Crystal record: ZnAsP (C2)

This crystal was modelled from HgAsP (C2) by replacing Hg by Zn.

How was it computed?
GPAW relaxed the cell in PBEsol, with GPAW's PBE PAW data sets, plane waves to 550 eV, Gaussian smearing of 0.1 eV. That geometry also served for the hybrid HSE06 (VASP).

Computing times, on virtual CPUs of a shared AMD EPYC server
Method | k-points | One run
PBEsol (GPAW) | 9×9×6 | 8 min on 2 CPUs
HSE06 (VASP) | 8×8×6 | not given
One run is the wall time to compute the 6-atom cell from scratch, at fixed geometry with those k-points, plus any analysis of its bands, orbitals and charges, which differs between methods. HSE06 (VASP) takes its exact exchange from every second k-point along each axis.

An atom moved by 0.8 Å as the cell relaxed, so its bonds may not be those that it was built with. The cell's proportions changed by 43% as it relaxed. A machine-learned potential finds that this structure, once disturbed, distorts and gains at least 23 meV per atom. In a related crystal, the density of states at E_F still moved on a denser k-mesh. The formation energy's elemental references include orthorhombic P. HSE06 tends to make a metal's bands too wide and its moments too large, so a GGA is often nearer to measurement. The density of states is a broadened average over interpolated bands, and can be 20% or more from the value at the Fermi level itself.

Where are the atoms?
The crystal is monoclinic (C2). Its primitive cell in POSCAR format:
ZnAsP
1.0
-2.762 -1.1077 3.8601
2.762 -1.1077 3.8601
0 5.7763 -0.7416
P As Zn
2 2 2
Direct
0.9784 0.3107 0.7896
0.6893 0.0216 0.2104
0.5283 0.7131 0.8114
0.2869 0.4717 0.1886
0.0519 0.31 0.4078
0.69 0.9481 0.5922

What is known of its stability?
In PBEsol it is unstable against its elements.

What does the calculation predict?
Formation energy (eV/atom): PBEsol gives 0.099
Volume per atom (Å³): PBEsol gives 19.77
Density of states at E_F (states/eV per atom): PBEsol gives 0.22, HSE06 gives 0.15

It has no band gap in PBEsol. It has none in HSE06 either. r2SCAN in the program VASP has no result, as it relaxes the crystal to another structure. The machine-learned potential PET-MAD-S 1.6 has no result, as it relaxes the crystal to another structure.